Relaxed structures: PbSnSTe

In PbSnSTe, every Sn atom was replaced by Zn, Ge or Cd. Each began in the structure of PbSnSTe, and the atoms and the lattice relaxed within its symmetry.

PbGeSTe (Pmmn), held on the lattice of PbSnSTe, relaxed in PBE (VASP):
{"group": "Pmmn", "origin": 2, "cell": {"a": 4.36, "b": 6.246, "c": 8.77}, "sites": [["Ge", "2b", 0.25, 0.75, 0.3341], ["Pb", "2b", 0.25, 0.75, 0.8663], ["S", "2a", 0.25, 0.25, 0.8432], ["Te", "2a", 0.25, 0.25, 0.386]]}
